Relaxed structures: Pb6SSe3Te2

In Pb6SSe3Te2, every Pb atom was replaced by Ge or Sn. Each began in the structure of Pb6SSe3Te2, and the atoms and the lattice relaxed within its symmetry.

Pb6SSe3Te2 (Pm), relaxed in LDA (CP2K):
{"group": "Pm", "cell": {"a": 7.465, "b": 4.306, "c": 10.536, "beta": 90.1}, "sites": [["Pb", "1a", 0.0006, 0, 0.0161], ["Pb", "1a", 0.3391, 0, 0.3395], ["Pb", "1a", 0.6617, 0, 0.6472], ["Pb", "1b", 0.1721, 0.5, 0.6493], ["Pb", "1b", 0.5002, 0.5, 0.0152], ["Pb", "1b", 0.8278, 0.5, 0.337], ["S", "1b", 0.5, 0.5, 0.4917], ["Se", "1a", 0.6661, 0, 0.1734], ["Se", "1a", 0.9991, 0, 0.4928], ["Se", "1b", 0.1672, 0.5, 0.1764], ["Te", "1a", 0.3328, 0, 0.8328], ["Te", "1b", 0.8333, 0.5, 0.8286]]}

Ge6SSe3Te2 (Pm), relaxed in LDA (CP2K):
{"group": "Pm", "cell": {"a": 6.85, "b": 3.95, "c": 9.976, "beta": 90.19}, "sites": [["Ge", "1a", 0.0057, 0, 0.9709], ["Ge", "1a", 0.3464, 0, 0.6487], ["Ge", "1a", 0.6676, 0, 0.3396], ["Ge", "1b", 0.1676, 0.5, 0.3376], ["Ge", "1b", 0.4979, 0.5, 0.9722], ["Ge", "1b", 0.8233, 0.5, 0.6505], ["S", "1b", 0.5006, 0.5, 0.5263], ["Se", "1a", 0.6643, 0, 0.8385], ["Se", "1a", 0.9969, 0, 0.5195], ["Se", "1b", 0.1662, 0.5, 0.836], ["Te", "1a", 0.3318, 0, 0.1783], ["Te", "1b", 0.8318, 0.5, 0.1819]]}

Sn6SSe3Te2 (Pm), relaxed in LDA (CP2K):
{"group": "Pm", "cell": {"a": 7.408, "b": 4.229, "c": 10.315, "beta": 90.11}, "sites": [["S", "1b", 0.5173, 0.5, 0.5066], ["Se", "1a", 0.008, 0, 0.5062], ["Se", "1a", 0.6758, 0, 0.8248], ["Se", "1b", 0.1812, 0.5, 0.8209], ["Sn", "1a", 0.3272, 0, 0.6636], ["Sn", "1a", 0.652, 0, 0.3579], ["Sn", "1a", 0.9907, 0, 0.9883], ["Sn", "1b", 0.1597, 0.5, 0.3491], ["Sn", "1b", 0.4905, 0.5, 0.9837], ["Sn", "1b", 0.8155, 0.5, 0.6622], ["Te", "1a", 0.3413, 0, 0.1667], ["Te", "1b", 0.8406, 0.5, 0.17]]}

Sn6SSe3Te2 (Pm), held on the lattice of Pb6SSe3Te2, relaxed in PBEsol (VASP):
{"group": "Pm", "cell": {"a": 7.578, "b": 4.373, "c": 10.696, "beta": 90.09}, "sites": [["S", "1b", 0.5086, 0.5, 0.4741], ["Se", "1a", 0.6516, 0, 0.1685], ["Se", "1a", 0.9813, 0, 0.4894], ["Se", "1b", 0.1697, 0.5, 0.1643], ["Sn", "1a", 0.0195, 0, 0.0205], ["Sn", "1a", 0.3629, 0, 0.3452], ["Sn", "1a", 0.677, 0, 0.6523], ["Sn", "1b", 0.16, 0.5, 0.663], ["Sn", "1b", 0.494, 0.5, 0.0258], ["Sn", "1b", 0.8222, 0.5, 0.3467], ["Te", "1a", 0.3242, 0, 0.8285], ["Te", "1b", 0.829, 0.5, 0.8217]]}

Sn6SSe3Te2 (Pm), held on the lattice of Pb6SSe3Te2, relaxed in LDA (CP2K):
{"group": "Pm", "cell": {"a": 7.464, "b": 4.305, "c": 10.54, "beta": 90.09}, "sites": [["S", "1b", 0.5024, 0.5, 0.4768], ["Se", "1a", 0.6553, 0, 0.1673], ["Se", "1a", 0.9864, 0, 0.4867], ["Se", "1b", 0.1664, 0.5, 0.1663], ["Sn", "1a", 0.0141, 0, 0.0227], ["Sn", "1a", 0.3556, 0, 0.3468], ["Sn", "1a", 0.674, 0, 0.654], ["Sn", "1b", 0.1668, 0.5, 0.6601], ["Sn", "1b", 0.4975, 0.5, 0.025], ["Sn", "1b", 0.8254, 0.5, 0.3456], ["Te", "1a", 0.3265, 0, 0.8271], ["Te", "1b", 0.8295, 0.5, 0.8214]]}
